Relaxed structures: Ba2RhIr3Sn4

One point defect at a time was put into Ba2RhIr3Sn4: Rh-on-Sn antisite (site 1 of 3); Sn vacancy (site 3 of 3); Ba vacancy. The perfect cell has 30 atoms. Its lattice was held, and the atoms relaxed.

Ba2RhIr3Sn4 (P-4m2), relaxed in r2SCAN:
{"group": "P-4m2", "cell": {"a": 4.63, "c": 10.877}, "sites": [["Ba", "2g", 0, 0.5, 0.7545], ["Ir", "1b", 0.5, 0.5, 0], ["Ir", "2g", 0, 0.5, 0.3724], ["Rh", "1a", 0, 0, 0], ["Sn", "1c", 0.5, 0.5, 0.5], ["Sn", "1d", 0, 0, 0.5], ["Sn", "2g", 0, 0.5, 0.1225]]}

Ba2RhIr3Sn4 (P-4m2), relaxed in PBEsol:
{"group": "P-4m2", "cell": {"a": 4.576, "c": 10.863}, "sites": [["Ba", "2g", 0, 0.5, 0.7543], ["Ir", "1b", 0.5, 0.5, 0], ["Ir", "2g", 0, 0.5, 0.3713], ["Rh", "1a", 0, 0, 0], ["Sn", "1c", 0.5, 0.5, 0.5], ["Sn", "1d", 0, 0, 0.5], ["Sn", "2g", 0, 0.5, 0.124]]}

A neutral Rh-on-Sn antisite (site 1 of 3) in Ba2RhIr3Sn4 (P-4m2), 30-atom cell, relaxed in r2SCAN:
{"group": "C222", "cell": {"a": 6.548, "b": 19.644, "c": 10.877}, "sites": [["Ba", "4k", 0.25, 0.25, 0.7522], ["Ba", "8l", 0.2457, 0.4183, 0.2477], ["Ir", "2b", 0, 0.5, 0], ["Ir", "4g", 0, 0.167, 0], ["Ir", "4k", 0.25, 0.25, 0.375], ["Ir", "8l", 0.2482, 0.4185, 0.6249], ["Rh", "2a", 0, 0, 0], ["Rh", "2c", 0, 0.5, 0.5], ["Rh", "4g", 0, 0.3334, 0], ["Sn", "2d", 0, 0, 0.5], ["Sn", "4h", 0, 0.1651, 0.5], ["Sn", "4h", 0, 0.3362, 0.5], ["Sn", "4k", 0.25, 0.25, 0.1233], ["Sn", "8l", 0.248, 0.0837, 0.8762]]}

A neutral Rh-on-Sn antisite (site 1 of 3) in Ba2RhIr3Sn4 (P-4m2), 30-atom cell, relaxed in PBEsol:
{"group": "C222", "cell": {"a": 6.471, "b": 19.413, "c": 10.863}, "sites": [["Ba", "4k", 0.25, 0.25, 0.7518], ["Ba", "8l", 0.246, 0.4183, 0.2475], ["Ir", "2b", 0, 0.5, 0], ["Ir", "4g", 0, 0.1673, 0], ["Ir", "4k", 0.25, 0.25, 0.3743], ["Ir", "8l", 0.247, 0.419, 0.6263], ["Rh", "2a", 0, 0, 0], ["Rh", "2c", 0, 0.5, 0.5], ["Rh", "4g", 0, 0.3332, 0], ["Sn", "2d", 0, 0, 0.5], ["Sn", "4h", 0, 0.1649, 0.5], ["Sn", "4h", 0, 0.3364, 0.5], ["Sn", "4k", 0.25, 0.25, 0.1251], ["Sn", "8l", 0.2481, 0.0838, 0.8749]]}

A neutral Sn vacancy (site 3 of 3) in Ba2RhIr3Sn4 (P-4m2), 30-atom cell, relaxed in r2SCAN:
29
Lattice="4.6301 4.6301 0 -9.2601 4.6301 0 0 0 10.8767" pbc="T T T"
Sn -2.262 4.6 1.272
Sn 2.315 4.63 1.333
Sn -6.998 4.66 1.272
Ba -4.631 2.332 2.567
Ba -4.629 6.928 2.567
Ba 0 2.315 2.746
Ir -6.903 4.587 4.032
Ir -2.357 4.673 4.032
Ir 2.315 4.63 4.06
Sn -2.408 2.336 5.409
Sn -0.021 4.723 5.404
Sn -6.852 6.924 5.409
Sn -4.609 9.167 5.404
Sn -4.63 4.63 5.5
Sn -2.315 6.945 5.5
Ir 0 2.315 6.486
Ir -4.655 2.338 6.934
Ir -4.606 6.922 6.934
Ba 2.315 4.63 8.23
Ba -2.176 4.477 8.335
Ba -7.084 4.783 8.335
Sn 0.089 6.834 9.701
Sn -4.719 7.056 9.701
Rh -0.06 0.354 10.826
Rh 0.06 4.276 10.826
Ir -2.078 2.274 10.859
Ir 2.078 2.356 10.859
Rh -4.63 4.63 10.861
Ir -2.315 6.945 10.862

A neutral Sn vacancy (site 3 of 3) in Ba2RhIr3Sn4 (P-4m2), 30-atom cell, relaxed in PBEsol:
29
Lattice="4.5756 4.5756 0 -9.1512 4.5756 0 0 0 10.8628" pbc="T T T"
Sn -2.24 4.547 1.288
Sn -6.911 4.604 1.288
Sn 2.288 4.576 1.309
Ba -4.569 2.296 2.57
Ba -4.582 6.855 2.57
Ba 0 2.288 2.723
Ir -6.829 4.541 4.018
Ir -2.322 4.61 4.018
Ir 2.288 4.576 4.027
Sn -2.361 2.303 5.41
Sn -0.015 4.649 5.406
Sn -6.79 6.848 5.41
Sn -4.56 9.078 5.406
Sn -4.576 4.576 5.494
Sn -2.288 6.863 5.494
Ir 0 2.288 6.574
Ir -4.591 2.302 6.937
Ir -4.56 6.849 6.937
Ba 2.288 4.576 8.226
Ba -2.176 4.451 8.324
Ba -6.975 4.7 8.324
Sn 0.101 6.741 9.689
Sn -4.676 6.986 9.689
Rh -0.041 0.381 10.78
Ir -2.013 2.26 10.812
Ir 2.013 2.316 10.812
Rh 0.041 4.195 10.78
Rh -4.576 4.576 10.849
Ir -2.288 6.863 10.854

A neutral Ba vacancy in Ba2RhIr3Sn4 (P-4m2), 30-atom cell, relaxed in r2SCAN:
29
Lattice="4.6301 4.6301 0 -9.2601 4.6301 0 0 0 10.8767" pbc="T T T"
Ir -2.32 2.265 0.005
Ir 2.32 2.365 0.005
Rh -4.63 4.63 0.035
Rh 0.052 4.627 0.015
Rh 4.578 4.633 0.015
Ir -2.315 6.945 0.028
Sn -2.243 4.56 1.336
Sn -7.017 4.7 1.336
Sn 2.315 4.63 1.413
Ba -4.645 2.331 2.649
Ba -4.615 6.93 2.649
Ir -6.935 4.621 4.043
Ir -2.325 4.639 4.043
Ir 2.315 4.63 4.066
Sn 0.004 0.046 5.38
Sn -2.271 2.319 5.38
Sn 2.271 2.311 5.38
Sn -4.63 4.63 5.445
Sn -0.004 4.584 5.38
Sn -2.315 6.945 5.445
Ir 0 2.315 6.844
Ir 0.025 6.919 6.801
Ir -4.655 6.972 6.801
Ba -6.947 4.635 8.228
Ba -2.314 4.625 8.228
Ba 2.315 4.63 8.199
Sn 0 2.315 9.587
Sn 0.003 6.938 9.56
Sn -4.633 6.952 9.56

A neutral Ba vacancy in Ba2RhIr3Sn4 (P-4m2), 30-atom cell, relaxed in PBEsol:
29
Lattice="4.5756 4.5756 0 -9.1512 4.5756 0 0 0 10.8628" pbc="T T T"
Rh -4.576 4.576 0.038
Rh 0.059 4.577 0.004
Rh 4.517 4.575 0.004
Ir -2.288 6.863 0.033
Sn -2.21 4.501 1.343
Sn -6.941 4.65 1.343
Sn 2.288 4.576 1.432
Ba -4.595 2.308 2.643
Ba -4.557 6.843 2.643
Ir -6.85 4.562 4.025
Ir -2.302 4.589 4.025
Ir 2.288 4.576 4.059
Sn 0.007 0.038 5.378
Sn -2.252 2.295 5.379
Sn 2.252 2.281 5.379
Sn -0.007 4.538 5.378
Sn -4.576 4.576 5.443
Sn -2.288 6.863 5.442
Ir 0 2.288 6.845
Ir 0.023 6.839 6.81
Ir -4.599 6.888 6.81
Ba -6.867 4.582 8.221
Ba -2.284 4.569 8.221
Ba 2.288 4.576 8.185
Sn -4.573 6.864 9.53
Sn -0.003 6.863 9.53
Sn 0 2.288 9.553
Ir -2.295 2.231 10.86
Ir 2.295 2.345 10.86
